Relaxed structures: Cs2LiSbI6

In Cs2LiSbI6, every Cs atom was replaced by K, Rb or Tl. Each began in the structure of Cs2LiSbI6, and the atoms and the lattice relaxed within its symmetry.

Cs2LiSbI6 (Fm-3m), unstable to distortion according to a learned potential, relaxed in r2SCAN (our DFT code):
{"group": "Fm-3m", "cell": {"a": 12.01}, "sites": [["Cs", "8c", 0.25, 0.25, 0.25], ["I", "24e", 0, 0, 0.2511], ["Li", "4b", 0, 0, 0.5], ["Sb", "4a", 0, 0, 0]]}

Cs2LiSbI6 (Fm-3m), unstable to distortion according to a learned potential, relaxed in LDA (SIESTA):
{"group": "Fm-3m", "cell": {"a": 11.5}, "sites": [["Cs", "8c", 0.25, 0.25, 0.25], ["I", "24e", 0, 0, 0.2564], ["Li", "4b", 0, 0, 0.5], ["Sb", "4a", 0, 0, 0]]}

K2LiSbI6 (Fm-3m), unstable to distortion according to a learned potential, relaxed in r2SCAN (our DFT code):
{"group": "Fm-3m", "cell": {"a": 11.889}, "sites": [["I", "24e", 0, 0, 0.2522], ["K", "8c", 0.25, 0.25, 0.25], ["Li", "4b", 0, 0, 0.5], ["Sb", "4a", 0, 0, 0]]}

K2LiSbI6 (Fm-3m), unstable to distortion according to a learned potential, relaxed in PBEsol (VASP):
{"group": "Fm-3m", "cell": {"a": 11.702}, "sites": [["I", "24e", 0, 0, 0.2539], ["K", "8c", 0.25, 0.25, 0.25], ["Li", "4b", 0, 0, 0.5], ["Sb", "4a", 0, 0, 0]]}

K2LiSbI6 (Fm-3m), unstable to distortion according to a learned potential, relaxed in LDA (SIESTA):
{"group": "Fm-3m", "cell": {"a": 11.431}, "sites": [["I", "24e", 0, 0, 0.2568], ["K", "8c", 0.25, 0.25, 0.25], ["Li", "4b", 0, 0, 0.5], ["Sb", "4a", 0, 0, 0]]}

Rb2LiSbI6 (Fm-3m), unstable to distortion according to a learned potential, relaxed in r2SCAN (our DFT code):
{"group": "Fm-3m", "cell": {"a": 11.932}, "sites": [["I", "24e", 0, 0, 0.2518], ["Li", "4b", 0, 0, 0.5], ["Rb", "8c", 0.25, 0.25, 0.25], ["Sb", "4a", 0, 0, 0]]}

Rb2LiSbI6 (Fm-3m), unstable to distortion according to a learned potential, relaxed in PBEsol (VASP):
{"group": "Fm-3m", "cell": {"a": 11.739}, "sites": [["I", "24e", 0, 0, 0.2535], ["Li", "4b", 0, 0, 0.5], ["Rb", "8c", 0.25, 0.25, 0.25], ["Sb", "4a", 0, 0, 0]]}

Rb2LiSbI6 (Fm-3m), unstable to distortion according to a learned potential, relaxed in LDA (SIESTA):
{"group": "Fm-3m", "cell": {"a": 11.456}, "sites": [["I", "24e", 0, 0, 0.2567], ["Li", "4b", 0, 0, 0.5], ["Rb", "8c", 0.25, 0.25, 0.25], ["Sb", "4a", 0, 0, 0]]}

Tl2LiSbI6 (Fm-3m), unstable to distortion according to a learned potential, relaxed in PBEsol (VASP):
{"group": "Fm-3m", "cell": {"a": 11.546}, "sites": [["I", "24e", 0, 0, 0.2552], ["Li", "4b", 0, 0, 0.5], ["Sb", "4a", 0, 0, 0], ["Tl", "8c", 0.25, 0.25, 0.25]]}

Tl2LiSbI6 (Fm-3m), unstable to distortion according to a learned potential, relaxed in LDA (SIESTA):
{"group": "Fm-3m", "cell": {"a": 11.291}, "sites": [["I", "24e", 0, 0, 0.258], ["Li", "4b", 0, 0, 0.5], ["Sb", "4a", 0, 0, 0], ["Tl", "8c", 0.25, 0.25, 0.25]]}

Tl2LiSbI6 (Fm-3m), held on the lattice of Cs2LiSbI6, relaxed in r2SCAN (our DFT code):
{"group": "Fm-3m", "cell": {"a": 12.008}, "sites": [["I", "24e", 0, 0, 0.2511], ["Li", "4b", 0, 0, 0.5], ["Sb", "4a", 0, 0, 0], ["Tl", "8c", 0.25, 0.25, 0.25]]}

Tl2LiSbI6 (Fm-3m), held on the lattice of Cs2LiSbI6, relaxed in PBEsol (VASP):
{"group": "Fm-3m", "cell": {"a": 11.791}, "sites": [["I", "24e", 0, 0, 0.253], ["Li", "4b", 0, 0, 0.5], ["Sb", "4a", 0, 0, 0], ["Tl", "8c", 0.25, 0.25, 0.25]]}

Tl2LiSbI6 (Fm-3m), held on the lattice of Cs2LiSbI6, relaxed in LDA (SIESTA):
{"group": "Fm-3m", "cell": {"a": 11.501}, "sites": [["I", "24e", 0, 0, 0.2564], ["Li", "4b", 0, 0, 0.5], ["Sb", "4a", 0, 0, 0], ["Tl", "8c", 0.25, 0.25, 0.25]]}
